Crystal record: Ba3CaN2O (P4/mmm)

Ba3CaN2O was built from Ba3ZnP2O (P4/mmm; itself made from Ba3ZnN2O by substitution) by replacing Zn by Cd, then replacing Cd by Ca, then replacing P by N.

Method
PBE: plane-wave DFT (VASP), gave the structure
MACE-MPA-0: machine-learned potential, relaxed for itself
r2SCAN: meta-GGA DFT (VASP), at the PBE geometry

Computing times, on virtual CPUs of a shared server
Method | k-points | One run
PBE (VASP) | 9×9×4 | 3.6 min on 1 CPU
r2SCAN (VASP) | 9×9×4 | 12 min on 1 CPU
MACE-MPA-0 | n/a | under 1 s on 1 CPU
One run is the wall time to compute the 7-atom cell from scratch, at fixed geometry with those k-points, plus any analysis of its bands, orbitals and charges, which differs between methods.

A machine-learned potential finds that this structure, once disturbed, distorts and gains at least 102 meV per atom. The density of states is a broadened average over interpolated bands, and can be 20% or more from the value at the Fermi level itself.

Structure
The crystal is tetragonal, P4/mmm (No. 123), with a = 4.026 Å, c = 10.737 Å. Its sites are O 1b (0, 0, 1/2); N 2h (1/2, 1/2, 0.2153); Ca 1c (1/2, 1/2, 0); Ba 2g (0, 0, 0.2503), 1d (1/2, 1/2, 1/2).

Properties
Property | PBE | MACE-MPA-0 | r2SCAN
Formation energy (eV/atom) | −0.920 | −0.996 | n/a
Volume per atom (Å³) | 24.86 | 24.86 | n/a
Bulk modulus (GPa) | n/a | 49 | n/a
Density of states at E_F (states/eV per atom) | 0.69 | n/a | 0.61

It has no band gap in PBE, and the states at the Fermi level are mainly N p. Local-orbital PBEsol in the program SIESTA disagrees on the formation energy, giving −1.249 eV/atom.

Stability
At 0 K, MACE-MPA-0 finds it unstable, with imaginary vibration at the zone centre (down to 34i cm⁻¹).